Relaxed structures: Sb2O3

Films of Sb2O3 with (001) faces were cut to different thicknesses. Each has the bulk's composition, and bare surfaces. The in-plane lattice was held at the bulk's, and all atoms relaxed.

Sb2O3 (Pccn), relaxed in r2SCAN (VASP):
{"group": "Pccn", "cell": {"a": 4.998, "b": 12.409, "c": 5.411}, "sites": [["O", "4c", 0.25, 0.25, 0.4813], ["O", "8e", 0.1501, 0.0581, 0.1456], ["Sb", "8e", 0.0434, 0.1273, 0.8209]]}

The (001) surface of Sb2O3 (Pccn), 5.4 Å film, relaxed in r2SCAN (VASP):
20
Lattice="4.9945 0 0 0 12.4071 0 0 0 17.6145" pbc="T T F"
O 0.007 6.237 6.461
O 2.49 12.374 6.461
O 1.249 3.102 6.73
O 3.746 9.305 6.662
Sb 2.526 1.712 7.423
Sb 4.966 4.492 7.423
Sb 4.957 7.936 7.486
Sb 2.535 10.674 7.486
O 1.357 1.019 8.848
O 1.14 5.185 8.848
O 3.637 7.222 8.767
O 3.854 11.388 8.767
Sb 0.037 1.733 10.129
Sb 2.46 4.471 10.129
Sb 2.469 7.915 10.192
Sb 0.028 10.696 10.192
O 3.746 9.305 10.885
O 1.249 3.102 10.952
O 4.987 0.034 11.153
O 2.505 6.17 11.153

The (001) surface of Sb2O3 (Pccn), 8.1 Å film, relaxed in r2SCAN (VASP):
30
Lattice="4.9945 0 0 0 12.4071 0 0 0 20.3052" pbc="T T F"
O 1.249 3.102 6.345
Sb 1.289 1.077 6.42
Sb 1.209 5.126 6.42
O 4.497 6.242 6.638
O 2.995 12.368 6.638
O 3.746 9.305 7.149
Sb 4.655 7.733 8.015
Sb 2.837 10.878 8.015
O 1.36 1.112 8.37
O 1.137 5.091 8.37
O 3.192 6.868 9.131
O 4.299 11.743 9.131
Sb 4.975 1.7 9.622
Sb 2.517 4.504 9.622
O 3.746 9.305 9.973
O 1.249 3.102 10.333
Sb 2.478 7.903 10.683
Sb 0.02 10.707 10.683
O 0.695 0.664 11.174
O 1.802 5.539 11.174
O 3.857 7.316 11.935
O 3.634 11.295 11.935
Sb 2.157 1.529 12.29
Sb 0.34 4.674 12.29
O 1.249 3.102 13.156
O 1.999 0.039 13.667
O 0.498 6.165 13.667
Sb 3.786 7.281 13.885
Sb 3.706 11.33 13.885
O 3.746 9.305 13.96

The (001) surface of Sb2O3 (Pccn), 10.8 Å film, relaxed in r2SCAN (VASP):
40
Lattice="4.9945 0 0 0 12.4071 0 0 0 22.9959" pbc="T T F"
Sb 1.407 1.068 6.351
Sb 1.09 5.136 6.351
O 1.249 3.102 6.538
O 4.417 6.272 6.668
O 3.075 12.339 6.668
O 3.746 9.305 7.241
Sb 4.693 7.743 8.071
Sb 2.799 10.868 8.071
O 1.284 0.898 8.282
O 1.213 5.306 8.282
O 3.329 6.847 9.28
O 4.163 11.763 9.28
Sb 4.908 1.671 9.438
Sb 2.584 4.532 9.438
O 1.249 3.102 10.08
O 3.746 9.305 10.097
Sb 2.821 7.773 11.007
Sb 4.671 10.838 11.007
O 0.558 0.777 11.093
O 1.94 5.427 11.093
O 4.437 6.98 11.903
O 3.055 11.63 11.903
Sb 2.173 1.569 11.989
Sb 0.324 4.634 11.989
O 1.249 3.102 12.899
O 3.746 9.305 12.916
Sb 0.086 7.875 13.558
Sb 2.411 10.736 13.558
O 1.665 0.644 13.716
O 0.832 5.56 13.716
O 3.711 7.101 14.714
O 3.781 11.51 14.714
Sb 0.302 1.539 14.925
Sb 2.195 4.665 14.925
O 1.249 3.102 15.755
O 0.578 0.068 16.328
O 1.919 6.136 16.328
O 3.746 9.305 16.458
Sb 3.588 7.271 16.645
Sb 3.904 11.339 16.645
